Relaxed structures: ZrTe2

In ZrTe2, every Zr atom was replaced by Ti or Hf. Each began in the structure of ZrTe2, and the atoms and the lattice relaxed within its symmetry.

ZrTe2 (P-3m1), relaxed in PBE+D3(BJ) (VASP):
{"group": "P-3m1", "cell": {"a": 3.877, "c": 6.54}, "sites": [["Te", "2d", "1/3", "2/3", 0.2789], ["Zr", "1a", 0, 0, 0]]}

ZrTe2 (P-3m1), relaxed in LDA (Quantum ESPRESSO):
{"group": "P-3m1", "cell": {"a": 3.846, "c": 6.485}, "sites": [["Te", "2d", "1/3", "2/3", 0.2781], ["Zr", "1a", 0, 0, 0]]}

TiTe2 (P-3m1), relaxed in LDA (Quantum ESPRESSO):
{"group": "P-3m1", "cell": {"a": 3.674, "c": 6.328}, "sites": [["Te", "2d", "1/3", "2/3", 0.2697], ["Ti", "1a", 0, 0, 0]]}

HfTe2 (P-3m1), relaxed in LDA (Quantum ESPRESSO):
{"group": "P-3m1", "cell": {"a": 3.842, "c": 6.487}, "sites": [["Hf", "1a", 0, 0, 0], ["Te", "2d", "1/3", "2/3", 0.2732]]}

TiTe2 (P-3m1), held on the lattice of ZrTe2, relaxed in PBE+D3(BJ) (VASP):
{"group": "P-3m1", "cell": {"a": 3.877, "c": 6.54}, "sites": [["Te", "2d", "1/3", "2/3", 0.2563], ["Ti", "1a", 0, 0, 0]]}

TiTe2 (P-3m1), held on the lattice of ZrTe2, relaxed in LDA (Quantum ESPRESSO):
{"group": "P-3m1", "cell": {"a": 3.846, "c": 6.484}, "sites": [["Te", "2d", "1/3", "2/3", 0.2543], ["Ti", "1a", 0, 0, 0]]}
